Tetragonal TaRu8 from first principles

This crystal was derived from TaCo8 (I4/mmm) by replacing Co by Ru.

Method
We optimised the atoms and lattice with plane-wave PBEsol in VASP, keeping the symmetry. For comparison we relaxed it with the machine-learned potential SevenNet-0.

Computing times, on virtual CPUs of a shared Intel Xeon server
Method | k-points | One run
PBEsol (VASP) | 10×10×10 | 3.1 min on 4 CPUs
r2SCAN (VASP) | 10×10×10 | 6.1 min on 12 CPUs
MS-PBEl (VASP) | 10×10×10 | 5.8 min on 12 CPUs
SevenNet-0 | n/a | under 1 s on 1 CPU
One run is the wall time to compute the 9-atom cell from scratch, at fixed geometry with those k-points, plus any analysis of its bands, orbitals and charges, which differs between methods.

The density of states is a broadened average over interpolated bands, and can be 20% or more from the value at the Fermi level itself.

Structure
The crystal is tetragonal (I4/mmm). Its primitive cell in POSCAR format:
TaRu8
1.0
-4.0535 4.0535 1.8964
4.0535 -4.0535 1.8964
4.0535 4.0535 -1.8964
Ru Ta
8 1
Direct
0.3277 0.3277 0.6553
0.6723 0.6723 0.3447
0.3277 0.6723 0
0.6723 0.3277 0
0 0.3374 0.3374
0 0.6626 0.6626
0.3374 0 0.3374
0.6626 0 0.6626
0 0 0

Stability
At 0 K, SevenNet-0 finds it unstable, with imaginary vibration at the zone centre (down to 114i cm⁻¹). In PBEsol it is unstable against its elements.

Properties
Formation energy (eV/atom): PBEsol gives 0.024, SevenNet-0 gives −0.064
Volume per atom (Å³): PBEsol gives 13.85, SevenNet-0 gives 14.57
Density of states at E_F (states/eV per atom): PBEsol gives 1.11

It has no band gap in PBEsol, and the states at the Fermi level are mainly Ru d.